Relaxed structures: Na2TlFeO4

One point defect at a time was put into Na2TlFeO4: O vacancy (6-fold site); Tl vacancy. The perfect cell has 32 atoms. Its lattice was held, and the atoms relaxed.

Na2TlFeO4 (P2/m), spin-polarized, relaxed in HSE06:
{"group": "P2/m", "cell": {"a": 5.561, "b": 3.192, "c": 5.734, "beta": 108.89}, "sites": [["Fe", "1g", 0.5, 0, 0.5], ["Na", "1a", 0, 0, 0], ["Na", "1e", 0.5, 0.5, 0], ["O", "2m", 0.2655, 0, 0.712], ["O", "2n", 0.2851, 0.5, 0.2944], ["Tl", "1f", 0, 0.5, 0.5]]}

A neutral O vacancy (6-fold site) in Na2TlFeO4 (P2/m), 32-atom cell, spin-polarized, relaxed in HSE06:
31
Lattice="0 6.3844 0 1.8606 -3.1922 -5.4235 -11.1224 0 -0.0093" pbc="T T T"
Na -3.582 -0.01 -5.395
Na -6.558 1.596 -5.36
Na -3.582 3.203 -5.395
Na -6.546 -1.596 -5.289
O -2.712 -1.596 -3.879
O -0.177 0.01 -3.883
O -2.692 1.597 -3.891
O -0.177 3.182 -3.883
O -5.85 0 -3.731
O -8.216 1.596 -3.711
O -5.85 3.192 -3.731
Tl -9.652 -1.596 -3.379
Tl -4.564 1.596 -2.771
Fe -1.789 -0.075 -2.741
Tl 0.893 1.596 -2.721
Fe -1.79 3.267 -2.742
Tl -4.657 4.788 -2.704
Fe -7.4 0.15 -2.409
Fe -7.4 3.042 -2.409
O -1.141 4.788 -1.663
O -3.61 -0.001 -1.576
O -1.056 1.596 -1.617
O -3.61 3.193 -1.576
O -6.728 4.788 -1.592
O -9.103 0.034 -1.497
O -9.103 3.159 -1.497
O -6.578 1.596 -1.38
Na -0.013 3.373 -0.298
Na -0.013 6.203 -0.298
Na -2.769 1.596 -0.036
Na -2.809 4.788 -0.012

A neutral O vacancy (6-fold site) in Na2TlFeO4 (P2/m), 32-atom cell, spin-polarized, relaxed in PBEsol:
31
Lattice="0 6.4707 0 1.8298 -3.2353 -5.3845 -11.0572 0 -0.0503" pbc="T T T"
Na -3.586 -0.002 -5.385
Na -3.586 3.237 -5.385
Na -6.532 -1.618 -5.263
Na -6.531 1.618 -5.33
O -2.733 -1.618 -3.918
O -0.233 0.014 -3.886
O -2.687 1.617 -3.899
O -0.233 3.221 -3.887
O -5.885 0.006 -3.711
O -8.203 1.617 -3.722
O -5.886 3.23 -3.711
Tl -9.611 -1.618 -3.335
Tl -4.538 1.618 -2.759
Fe -1.782 -0.102 -2.746
Tl 0.871 1.618 -2.71
Fe -1.782 3.337 -2.745
Tl -4.639 4.853 -2.713
Fe -7.362 0.144 -2.406
Fe -7.361 3.092 -2.406
O -1.118 4.853 -1.716
O -3.527 -0.01 -1.591
O -1.023 1.618 -1.585
O -3.527 3.246 -1.592
O -6.688 4.853 -1.594
O -9.011 0.03 -1.493
O -9.011 3.205 -1.493
O -6.549 1.618 -1.409
Na -0.042 -0.166 -0.287
Na -0.041 3.402 -0.287
Na -2.747 1.618 -0.055
Na -2.802 4.853 -0.033

A neutral O vacancy (6-fold site) in Na2TlFeO4 (P2/m), 32-atom cell, spin-polarized, relaxed in r2SCAN:
31
Lattice="0 6.4061 0 1.8595 -3.2031 -5.39 -11.147 0 -0.0198" pbc="T T T"
Na -3.6 -0.006 -5.371
Na -3.6 3.209 -5.371
Na -6.569 -1.602 -5.257
Na -6.58 1.602 -5.325
O -2.718 -1.601 -3.884
O -0.189 0.009 -3.885
O -2.691 1.602 -3.889
O -0.189 3.193 -3.885
O -5.886 0.002 -3.723
O -8.245 1.601 -3.712
O -5.887 3.201 -3.723
Tl -9.661 -1.602 -3.36
Tl -4.571 1.602 -2.76
Fe -1.787 -0.081 -2.736
Tl 0.889 1.601 -2.704
Fe -1.787 3.283 -2.737
Tl -4.667 4.805 -2.699
Fe -7.418 0.149 -2.389
Fe -7.418 3.054 -2.389
O -1.135 4.804 -1.666
O -3.602 -0.003 -1.558
O -1.061 1.602 -1.596
O -3.602 3.206 -1.558
O -6.75 4.805 -1.574
O -9.117 0.029 -1.476
O -9.117 3.174 -1.476
O -6.601 1.602 -1.365
Na -0.025 3.385 -0.283
Na -0.025 6.224 -0.283
Na -2.775 1.602 -0.041
Na -2.817 4.804 -0.025

A neutral O vacancy (6-fold site) in Na2TlFeO4 (P2/m), 32-atom cell, spin-polarized, relaxed in r2SCAN+rVV10:
31
Lattice="0 6.3867 0 1.8547 -3.1934 -5.3592 -11.1116 0 -0.0175" pbc="T T T"
Na -3.597 -0.003 -5.34
Na -6.556 1.597 -5.297
Na -3.597 3.196 -5.34
Na -6.555 -1.597 -5.227
O -2.708 -1.597 -3.867
O -0.181 0.007 -3.869
O -2.677 1.597 -3.867
O -0.181 3.186 -3.869
O -5.865 0.002 -3.713
O -8.219 1.596 -3.7
O -5.865 3.191 -3.713
Tl -9.626 -1.597 -3.339
Fe -1.78 -0.077 -2.718
Tl -4.559 1.597 -2.74
Tl 0.885 1.597 -2.684
Fe -1.78 3.27 -2.718
Tl -4.649 4.79 -2.686
Fe -7.396 0.146 -2.383
Fe -7.396 3.048 -2.382
O -1.123 4.79 -1.654
O -1.061 1.597 -1.578
O -6.724 4.79 -1.56
O -9.092 0.026 -1.463
O -3.588 -0.004 -1.541
O -9.092 3.168 -1.463
O -3.588 3.197 -1.54
O -6.58 1.597 -1.356
Na -0.022 3.379 -0.268
Na -0.022 6.201 -0.268
Na -2.769 1.597 -0.037
Na -2.806 4.79 -0.024
